Hexagonal Hf4AuSnN2 from first principles

The starting structure is a calculated one from the Open Quantum Materials Database.

r2SCAN: meta-GGA DFT (our DFT code), gave the structure
PBEsol: plane-wave DFT (our DFT code), relaxed for itself
SevenNet-l3i5: machine-learned potential, relaxed for itself

Computing times, on virtual CPUs of a shared AMD EPYC server
Method | k-points | One run
r2SCAN (our DFT code) | 14×14×3 | 1.7 min on 1 CPU
r2SCAN (VASP) | 14×14×3 | not given
PBEsol (our DFT code) | 14×14×3 | 76 s on 1 CPU
r2SCAN+SOC (our DFT code) | 14×14×3 | 2.3 min on 2 CPUs
HSE06 (our DFT code) | 13×13×3 | 47 s on 12 CPUs
SevenNet-l3i5 | n/a | under 1 s on 1 CPU
One run is the wall time to compute the 8-atom cell from scratch, at fixed geometry with those k-points, plus any analysis of its bands, orbitals and charges, which differs between methods.

The density of states is a broadened average over interpolated bands, and can be 20% or more from the value at the Fermi level itself.

The crystal is hexagonal (P-6m2). Its primitive cell in POSCAR format:
Hf4AuSnN2
1.0
3.2577 0 0
-1.6289 2.8213 0
0 0 14.1155
N Sn Hf Au
2 1 4 1
Direct
0.6667 0.3333 0.2413
0.6667 0.3333 0.7587
0.3333 0.6667 0.5
0 0 0.3323
0 0 0.6677
0.3333 0.6667 0.1557
0.3333 0.6667 0.8443
0 0 0

At 0 K, PBEsol finds no imaginary vibration at the zone centre.

Property | Method and value
Formation energy (eV/atom) | r2SCAN gives −1.150, PBEsol gives −1.175, SevenNet-l3i5 gives −1.096
Volume per atom (Å³) | r2SCAN gives 16.22, PBEsol gives 15.91, SevenNet-l3i5 gives 16.56
Bulk modulus (GPa) | PBEsol gives 178, SevenNet-l3i5 gives 160
Density of states at E_F (states/eV per atom) | r2SCAN gives 0.35, PBEsol gives 0.37
Shear modulus (GPa) | PBEsol gives 89, SevenNet-l3i5 gives 52
Debye temperature from elasticity (K) | PBEsol gives 335, SevenNet-l3i5 gives 261
Highest phonon at Γ (cm⁻¹) | PBEsol gives 520, SevenNet-l3i5 gives 438

It has no band gap in r2SCAN, and the states at the Fermi level are mainly Hf d. It has none in HSE06 either.